Relaxed structures: Sn2GeSi5

In Sn2GeSi5, every Ge atom was replaced by C or Pb. Each began in the structure of Sn2GeSi5, and the atoms and the lattice relaxed within its symmetry.

Sn2GeSi5 (P-42m), relaxed in LDA (VASP):
{"group": "P-42m", "cell": {"a": 5.709, "c": 5.751}, "sites": [["Ge", "1a", 0, 0, 0], ["Si", "1d", 0.5, 0.5, 0], ["Si", "4n", 0.2533, 0.2533, 0.7722], ["Sn", "2f", 0, 0.5, 0.5]]}

Sn2GeSi5 (P-42m), relaxed in TPSS (VASP):
{"group": "P-42m", "cell": {"a": 5.769, "c": 5.818}, "sites": [["Ge", "1a", 0, 0, 0], ["Si", "1d", 0.5, 0.5, 0], ["Si", "4n", 0.254, 0.254, 0.7722], ["Sn", "2f", 0, 0.5, 0.5]]}

Sn2GeSi5 (P-42m), relaxed in TM (VASP):
{"group": "P-42m", "cell": {"a": 5.706, "c": 5.754}, "sites": [["Ge", "1a", 0, 0, 0], ["Si", "1d", 0.5, 0.5, 0], ["Si", "4n", 0.2533, 0.2533, 0.7727], ["Sn", "2f", 0, 0.5, 0.5]]}

Sn2GeSi5 (P-42m), relaxed in HSE06 (our DFT code):
{"group": "P-42m", "cell": {"a": 5.734, "c": 5.778}, "sites": [["Ge", "1a", 0, 0, 0], ["Si", "1d", 0.5, 0.5, 0], ["Si", "4n", 0.2531, 0.2531, 0.7712], ["Sn", "2f", 0, 0.5, 0.5]]}

Sn2GeSi5 (P-42m), relaxed in HISS (our DFT code):
{"group": "P-42m", "cell": {"a": 5.707, "c": 5.75}, "sites": [["Ge", "1a", 0, 0, 0], ["Si", "1d", 0.5, 0.5, 0], ["Si", "4n", 0.2528, 0.2528, 0.7709], ["Sn", "2f", 0, 0.5, 0.5]]}

Sn2CSi5 (P-42m), relaxed in LDA (VASP):
{"group": "P-42m", "cell": {"a": 5.324, "c": 5.601}, "sites": [["C", "1a", 0, 0, 0], ["Si", "1d", 0.5, 0.5, 0], ["Si", "4n", 0.2204, 0.2204, 0.8048], ["Sn", "2f", 0, 0.5, 0.5]]}

Sn2CSi5 (P-42m), relaxed in TPSS (VASP):
{"group": "P-42m", "cell": {"a": 5.37, "c": 5.664}, "sites": [["C", "1a", 0, 0, 0], ["Si", "1d", 0.5, 0.5, 0], ["Si", "4n", 0.2211, 0.2211, 0.8042], ["Sn", "2f", 0, 0.5, 0.5]]}

Sn2CSi5 (P-42m), relaxed in TM (VASP):
{"group": "P-42m", "cell": {"a": 5.319, "c": 5.602}, "sites": [["C", "1a", 0, 0, 0], ["Si", "1d", 0.5, 0.5, 0], ["Si", "4n", 0.2206, 0.2206, 0.8047], ["Sn", "2f", 0, 0.5, 0.5]]}

Sn2CSi5 (P-42m), relaxed in HSE06 (our DFT code):
{"group": "P-42m", "cell": {"a": 5.386, "c": 5.544}, "sites": [["C", "1a", 0, 0, 0], ["Si", "1d", 0.5, 0.5, 0], ["Si", "4n", 0.2221, 0.2221, 0.7998], ["Sn", "2f", 0, 0.5, 0.5]]}

Sn2CSi5 (P-42m), relaxed in HISS (our DFT code):
{"group": "P-42m", "cell": {"a": 5.368, "c": 5.509}, "sites": [["C", "1a", 0, 0, 0], ["Si", "1d", 0.5, 0.5, 0], ["Si", "4n", 0.2224, 0.2224, 0.7988], ["Sn", "2f", 0, 0.5, 0.5]]}

Sn2PbSi5 (P-42m), relaxed in LDA (VASP):
{"group": "P-42m", "cell": {"a": 5.889, "c": 5.856}, "sites": [["Pb", "1a", 0, 0, 0], ["Si", "1d", 0.5, 0.5, 0], ["Si", "4n", 0.2676, 0.2676, 0.7597], ["Sn", "2f", 0, 0.5, 0.5]]}

Sn2PbSi5 (P-42m), relaxed in TPSS (VASP):
{"group": "P-42m", "cell": {"a": 5.96, "c": 5.921}, "sites": [["Pb", "1a", 0, 0, 0], ["Si", "1d", 0.5, 0.5, 0], ["Si", "4n", 0.2682, 0.2682, 0.76], ["Sn", "2f", 0, 0.5, 0.5]]}

Sn2PbSi5 (P-42m), relaxed in TM (VASP):
{"group": "P-42m", "cell": {"a": 5.881, "c": 5.852}, "sites": [["Pb", "1a", 0, 0, 0], ["Si", "1d", 0.5, 0.5, 0], ["Si", "4n", 0.2676, 0.2676, 0.7603], ["Sn", "2f", 0, 0.5, 0.5]]}

Sn2PbSi5 (P-42m), relaxed in HSE06 (our DFT code):
{"group": "P-42m", "cell": {"a": 5.905, "c": 5.883}, "sites": [["Pb", "1a", 0, 0, 0], ["Si", "1d", 0.5, 0.5, 0], ["Si", "4n", 0.266, 0.266, 0.7599], ["Sn", "2f", 0, 0.5, 0.5]]}

Sn2PbSi5 (P-42m), relaxed in HISS (our DFT code):
{"group": "P-42m", "cell": {"a": 5.873, "c": 5.854}, "sites": [["Pb", "1a", 0, 0, 0], ["Si", "1d", 0.5, 0.5, 0], ["Si", "4n", 0.2654, 0.2654, 0.7597], ["Sn", "2f", 0, 0.5, 0.5]]}

Sn2PbSi5 (P-42m), held on the lattice of Sn2GeSi5, relaxed in LDA (VASP):
{"group": "P-42m", "cell": {"a": 5.709, "c": 5.752}, "sites": [["Pb", "1a", 0, 0, 0], ["Si", "1d", 0.5, 0.5, 0], ["Si", "4n", 0.2681, 0.2681, 0.7601], ["Sn", "2f", 0, 0.5, 0.5]]}

Sn2PbSi5 (P-42m), held on the lattice of Sn2GeSi5, relaxed in TPSS (VASP):
{"group": "P-42m", "cell": {"a": 5.769, "c": 5.818}, "sites": [["Pb", "1a", 0, 0, 0], ["Si", "1d", 0.5, 0.5, 0], ["Si", "4n", 0.2686, 0.2686, 0.7604], ["Sn", "2f", 0, 0.5, 0.5]]}

Sn2PbSi5 (P-42m), held on the lattice of Sn2GeSi5, relaxed in TM (VASP):
{"group": "P-42m", "cell": {"a": 5.705, "c": 5.754}, "sites": [["Pb", "1a", 0, 0, 0], ["Si", "1d", 0.5, 0.5, 0], ["Si", "4n", 0.2679, 0.2679, 0.7607], ["Sn", "2f", 0, 0.5, 0.5]]}

Sn2PbSi5 (P-42m), held on the lattice of Sn2GeSi5, relaxed in HSE06 (our DFT code):
{"group": "P-42m", "cell": {"a": 5.734, "c": 5.778}, "sites": [["Pb", "1a", 0, 0, 0], ["Si", "1d", 0.5, 0.5, 0], ["Si", "4n", 0.2664, 0.2664, 0.7603], ["Sn", "2f", 0, 0.5, 0.5]]}

Sn2PbSi5 (P-42m), held on the lattice of Sn2GeSi5, relaxed in HISS (our DFT code):
{"group": "P-42m", "cell": {"a": 5.707, "c": 5.751}, "sites": [["Pb", "1a", 0, 0, 0], ["Si", "1d", 0.5, 0.5, 0], ["Si", "4n", 0.2658, 0.2658, 0.7601], ["Sn", "2f", 0, 0.5, 0.5]]}
